Relaxed structures: GaP

In GaP, one P atom in 16 was replaced by Cl, Br or Bi. All runs used one cell of 32 atoms, in which the atoms and the lattice relaxed.

Cl substituting for P in GaP (F-43m), 1 in 16, relaxed in r2SCAN:
{"group": "I-43m", "cell": {"a": 10.955}, "sites": [["Cl", "2a", 0, 0, 0], ["Ga", "8c", 0.1397, 0.1397, 0.8603], ["Ga", "24g", 0.1242, 0.3755, 0.6245], ["P", "6b", 0, 0, 0.5], ["P", "24g", 0.0012, 0.2513, 0.2513]]}

Cl substituting for P in GaP (F-43m), 1 in 16, relaxed in PBEsol:
{"group": "I-43m", "cell": {"a": 10.935}, "sites": [["Cl", "2a", 0, 0, 0], ["Ga", "8c", 0.1392, 0.1392, 0.8608], ["Ga", "24g", 0.1241, 0.3753, 0.6247], ["P", "6b", 0, 0, 0.5], ["P", "24g", 0.0017, 0.2514, 0.2514]]}

Br substituting for P in GaP (F-43m), 1 in 16, relaxed in r2SCAN:
{"group": "I-43m", "cell": {"a": 10.978}, "sites": [["Br", "2a", 0, 0, 0], ["Ga", "8c", 0.1451, 0.1451, 0.8549], ["Ga", "24g", 0.1241, 0.3758, 0.6242], ["P", "6b", 0, 0, 0.5], ["P", "24g", 0.0017, 0.2521, 0.2521]]}

Br substituting for P in GaP (F-43m), 1 in 16, relaxed in PBEsol:
{"group": "I-43m", "cell": {"a": 10.954}, "sites": [["Br", "2a", 0, 0, 0], ["Ga", "8c", 0.1442, 0.1442, 0.8558], ["Ga", "24g", 0.124, 0.3757, 0.6243], ["P", "6b", 0, 0, 0.5], ["P", "24g", 0.0021, 0.2522, 0.2522]]}

Bi substituting for P in GaP (F-43m), 1 in 16, relaxed in r2SCAN:
{"group": "I-43m", "cell": {"a": 11.006}, "sites": [["Bi", "2a", 0, 0, 0], ["Ga", "8c", 0.1373, 0.1373, 0.8627], ["Ga", "24g", 0.1231, 0.1231, 0.3754], ["P", "6b", 0, 0, 0.5], ["P", "24g", 0.0003, 0.2534, 0.7466]]}

Bi substituting for P in GaP (F-43m), 1 in 16, relaxed in PBEsol:
{"group": "I-43m", "cell": {"a": 10.979}, "sites": [["Bi", "2a", 0, 0, 0], ["Ga", "8c", 0.1376, 0.1376, 0.8624], ["Ga", "24g", 0.123, 0.123, 0.3753], ["P", "6b", 0, 0, 0.5], ["P", "24g", 0.0001, 0.2535, 0.7465]]}
